Cu2CdPbS4 (P4mm)

This crystal was derived from Mg2CdSnO4 (P4mm; itself made from SnO by substitution) by replacing Sn by Pb, then replacing Mg by Cu, then replacing O by S.

rev-vdW-DF2: plane-wave DFT (VASP), gave the structure

Computing times, on virtual CPUs of a shared server
Method | k-points | One run
rev-vdW-DF2 (VASP) | 8×8×4 | 2.5 min on 4 CPUs
r2SCAN+rVV10 (VASP) | 8×8×4 | 7.2 min on 4 CPUs
One run is the wall time to compute the 8-atom cell from scratch, at fixed geometry with those k-points, plus any analysis of its bands, orbitals and charges, which differs between methods.

A machine-learned potential finds that this structure, once disturbed, distorts and gains at least 180 meV per atom. The density of states is a broadened average over interpolated bands, and can be 20% or more from the value at the Fermi level itself. The formation energy's elemental references include the S8 molecule.

data_Cu2CdPbS4
_symmetry_space_group_name_H-M 'P4mm'
_symmetry_Int_Tables_number 99
_cell_length_a 4.717
_cell_length_b 4.717
_cell_length_c 7.684
_cell_angle_alpha 90
_cell_angle_beta 90
_cell_angle_gamma 90
loop_
_atom_site_label
_atom_site_fract_x
_atom_site_fract_y
_atom_site_fract_z
S1 0 0.5 0.9936
S2 0 0.5 0.5291
Cu1 0 0 0.5423
Cu2 0.5 0.5 0.94
Cd1 0 0 0.1346
Pb1 0.5 0.5 0.3377

Method | Formation energy (eV/atom) | Volume per atom (Å³) | Density of states at E_F (states/eV per atom)
rev-vdW-DF2 | −0.156 | 21.37 | 0.45

It has no band gap in rev-vdW-DF2, and the states at the Fermi level are mainly S p.